Relaxed structures: Zr6CN4O

Biaxial strain was applied to Zr6CN4O in the (001) plane. Positive strain is tensile. Indices refer to the conventional cell of the ordered crystal (C2). The atoms and the rest of the lattice relaxed, so that the only stress is the imposed one.

Zr6CN4O (C2), -3% biaxial strain in the (001) plane, relaxed in r2SCAN:
{"group": "C2", "cell": {"a": 5.473, "b": 9.498, "c": 5.752, "beta": 108.41}, "sites": [["C", "2a", 0, 0.6656, 0], ["N", "2a", 0, 0.3344, 0], ["N", "2a", 0, 0.9994, 0], ["N", "2b", 0, 0.1657, 0.5], ["N", "2b", 0, 0.8333, 0.5], ["O", "2b", 0, 0.5014, 0.5], ["Zr", "4c", 0.2418, 0.8274, 0.2435], ["Zr", "4c", 0.2454, 0.1713, 0.2412], ["Zr", "4c", 0.2456, 0.0014, 0.7623]]}

Zr6CN4O (C2), -3% biaxial strain in the (001) plane, relaxed in PBEsol:
{"group": "C2", "cell": {"a": 5.432, "b": 9.422, "c": 5.714, "beta": 108.41}, "sites": [["C", "2a", 0, 0.6659, 0], ["N", "2a", 0, 0.3342, 0], ["N", "2a", 0, 0.9995, 0], ["N", "2b", 0, 0.1656, 0.5], ["N", "2b", 0, 0.8329, 0.5], ["O", "2b", 0, 0.5019, 0.5], ["Zr", "4c", 0.2434, 0.8284, 0.2444], ["Zr", "4c", 0.2446, 0.171, 0.2428], ["Zr", "4c", 0.2451, 0.0006, 0.7607]]}

Zr6CN4O (C2), -3% biaxial strain in the (001) plane, relaxed in HSE06:
{"group": "C2", "cell": {"a": 5.447, "b": 9.45, "c": 5.72, "beta": 108.4}, "sites": [["C", "2a", 0, 0.6656, 0], ["N", "2a", 0, 0.3344, 0], ["N", "2a", 0, 0.9994, 0], ["N", "2b", 0, 0.1657, 0.5], ["N", "2b", 0, 0.8335, 0.5], ["O", "2b", 0, 0.5012, 0.5], ["Zr", "4c", 0.2414, 0.8272, 0.2435], ["Zr", "4c", 0.2457, 0.0016, 0.7625], ["Zr", "4c", 0.2458, 0.1713, 0.2409]]}

Zr6CN4O (C2), -1.5% biaxial strain in the (001) plane, relaxed in r2SCAN:
{"group": "C2", "cell": {"a": 5.557, "b": 9.645, "c": 5.699, "beta": 108.89}, "sites": [["C", "2a", 0, 0.6654, 0], ["N", "2a", 0, 0.3346, 0], ["N", "2a", 0, 0.9993, 0], ["N", "2b", 0, 0.1655, 0.5], ["N", "2b", 0, 0.8337, 0.5], ["O", "2b", 0, 0.5013, 0.5], ["Zr", "4c", 0.2408, 0.8265, 0.2443], ["Zr", "4c", 0.2448, 0.0019, 0.7633], ["Zr", "4c", 0.2456, 0.1718, 0.241]]}

Zr6CN4O (C2), -1.5% biaxial strain in the (001) plane, relaxed in PBEsol:
{"group": "C2", "cell": {"a": 5.516, "b": 9.567, "c": 5.658, "beta": 108.89}, "sites": [["C", "2a", 0, 0.6658, 0], ["N", "2a", 0, 0.3344, 0], ["N", "2a", 0, 0.9994, 0], ["N", "2b", 0, 0.1654, 0.5], ["N", "2b", 0, 0.8332, 0.5], ["O", "2b", 0, 0.5018, 0.5], ["Zr", "4c", 0.2427, 0.8277, 0.2453], ["Zr", "4c", 0.2442, 0.0009, 0.7613], ["Zr", "4c", 0.2448, 0.1715, 0.2431]]}

Zr6CN4O (C2), -1.5% biaxial strain in the (001) plane, relaxed in HSE06:
{"group": "C2", "cell": {"a": 5.532, "b": 9.596, "c": 5.668, "beta": 108.88}, "sites": [["C", "2a", 0, 0.6654, 0], ["N", "2a", 0, 0.3345, 0], ["N", "2a", 0, 0.9993, 0], ["N", "2b", 0, 0.1656, 0.5], ["N", "2b", 0, 0.8339, 0.5], ["O", "2b", 0, 0.5012, 0.5], ["Zr", "4c", 0.24, 0.8263, 0.2446], ["Zr", "4c", 0.245, 0.0022, 0.7636], ["Zr", "4c", 0.2461, 0.1716, 0.2405]]}

Zr6CN4O (C2), +1.5% biaxial strain in the (001) plane, relaxed in r2SCAN:
{"group": "C2", "cell": {"a": 5.727, "b": 9.939, "c": 5.604, "beta": 109.81}, "sites": [["C", "2a", 0, 0.6648, 0], ["N", "2a", 0, 0.3349, 0], ["N", "2a", 0, 0.9994, 0], ["N", "2b", 0, 0.165, 0.5], ["N", "2b", 0, 0.8343, 0.5], ["O", "2b", 0, 0.5011, 0.5], ["Zr", "4c", 0.2394, 0.8249, 0.2462], ["Zr", "4c", 0.2435, 0.0027, 0.7645], ["Zr", "4c", 0.2461, 0.1727, 0.2416]]}

Zr6CN4O (C2), +1.5% biaxial strain in the (001) plane, relaxed in PBEsol:
{"group": "C2", "cell": {"a": 5.684, "b": 9.859, "c": 5.554, "beta": 109.84}, "sites": [["C", "2a", 0, 0.6653, 0], ["N", "2a", 0, 0.3347, 0], ["N", "2a", 0, 0.9994, 0], ["N", "2b", 0, 0.1648, 0.5], ["N", "2b", 0, 0.8339, 0.5], ["O", "2b", 0, 0.5016, 0.5], ["Zr", "4c", 0.2416, 0.8261, 0.2473], ["Zr", "4c", 0.2428, 0.0016, 0.7625], ["Zr", "4c", 0.2451, 0.1724, 0.2441]]}

Zr6CN4O (C2), +1.5% biaxial strain in the (001) plane, relaxed in HSE06:
{"group": "C2", "cell": {"a": 5.7, "b": 9.888, "c": 5.578, "beta": 109.79}, "sites": [["C", "2a", 0, 0.6649, 0], ["N", "2a", 0, 0.3346, 0], ["N", "2a", 0, 0.9994, 0], ["N", "2b", 0, 0.1651, 0.5], ["N", "2b", 0, 0.8345, 0.5], ["O", "2b", 0, 0.5012, 0.5], ["Zr", "4c", 0.2386, 0.8245, 0.2466], ["Zr", "4c", 0.2437, 0.0031, 0.7648], ["Zr", "4c", 0.2468, 0.1726, 0.241]]}

Zr6CN4O (C2), +3% biaxial strain in the (001) plane, relaxed in r2SCAN:
{"group": "C2", "cell": {"a": 5.811, "b": 10.086, "c": 5.561, "beta": 110.27}, "sites": [["C", "2a", 0, 0.6646, 0], ["N", "2a", 0, 0.335, 0], ["N", "2a", 0, 0.9995, 0], ["N", "2b", 0, 0.1646, 0.5], ["N", "2b", 0, 0.8348, 0.5], ["O", "2b", 0, 0.501, 0.5], ["Zr", "4c", 0.2391, 0.8241, 0.2478], ["Zr", "4c", 0.2425, 0.003, 0.7649], ["Zr", "4c", 0.2466, 0.1732, 0.2426]]}

Zr6CN4O (C2), +3% biaxial strain in the (001) plane, relaxed in PBEsol:
{"group": "C2", "cell": {"a": 5.768, "b": 10.004, "c": 5.508, "beta": 110.35}, "sites": [["C", "2a", 0, 0.665, 0], ["N", "2a", 0, 0.335, 0], ["N", "2a", 0, 0.9994, 0], ["N", "2b", 0, 0.1645, 0.5], ["N", "2b", 0, 0.8344, 0.5], ["O", "2b", 0, 0.5014, 0.5], ["Zr", "4c", 0.2415, 0.8255, 0.2487], ["Zr", "4c", 0.2418, 0.0018, 0.7628], ["Zr", "4c", 0.2456, 0.1728, 0.2451]]}

Zr6CN4O (C2), +3% biaxial strain in the (001) plane, relaxed in HSE06:
{"group": "C2", "cell": {"a": 5.784, "b": 10.034, "c": 5.538, "beta": 110.25}, "sites": [["C", "2a", 0, 0.6646, 0], ["N", "2a", 0, 0.3345, 0], ["N", "2a", 0, 0.9996, 0], ["N", "2b", 0, 0.1647, 0.5], ["N", "2b", 0, 0.8349, 0.5], ["O", "2b", 0, 0.5012, 0.5], ["Zr", "4c", 0.2381, 0.8237, 0.2483], ["Zr", "4c", 0.2427, 0.0034, 0.7653], ["Zr", "4c", 0.2474, 0.1732, 0.242]]}

Zr6CN4O (C2), +3% biaxial strain in the (001) plane, other dimensions held, relaxed in r2SCAN:
{"group": "C2", "cell": {"a": 5.811, "b": 10.086, "c": 5.669, "beta": 109.89}, "sites": [["C", "2a", 0, 0.6647, 0], ["N", "2a", 0, 0.3346, 0], ["N", "2a", 0, 0.9995, 0], ["N", "2b", 0, 0.165, 0.5], ["N", "2b", 0, 0.834, 0.5], ["O", "2b", 0, 0.5016, 0.5], ["Zr", "4c", 0.2378, 0.8236, 0.2464], ["Zr", "4c", 0.2427, 0.0033, 0.7666], ["Zr", "4c", 0.2464, 0.1734, 0.2406]]}

Zr6CN4O (C2), +3% biaxial strain in the (001) plane, other dimensions held, relaxed in PBEsol:
{"group": "C2", "cell": {"a": 5.768, "b": 10.004, "c": 5.623, "beta": 109.9}, "sites": [["C", "2a", 0, 0.6651, 0], ["N", "2a", 0, 0.3346, 0], ["N", "2a", 0, 0.9995, 0], ["N", "2b", 0, 0.1648, 0.5], ["N", "2b", 0, 0.8338, 0.5], ["O", "2b", 0, 0.5019, 0.5], ["Zr", "4c", 0.2401, 0.8249, 0.2473], ["Zr", "4c", 0.2419, 0.002, 0.7647], ["Zr", "4c", 0.2449, 0.1732, 0.2434]]}

Zr6CN4O (C2), +3% biaxial strain in the (001) plane, other dimensions held, relaxed in HSE06:
{"group": "C2", "cell": {"a": 5.784, "b": 10.034, "c": 5.639, "beta": 109.87}, "sites": [["C", "2a", 0, 0.6647, 0], ["N", "2a", 0, 0.3341, 0], ["N", "2a", 0, 0.9996, 0], ["N", "2b", 0, 0.1652, 0.5], ["N", "2b", 0, 0.8342, 0.5], ["O", "2b", 0, 0.502, 0.5], ["Zr", "4c", 0.2367, 0.8231, 0.2471], ["Zr", "4c", 0.243, 0.0039, 0.7669], ["Zr", "4c", 0.2475, 0.1732, 0.24]]}
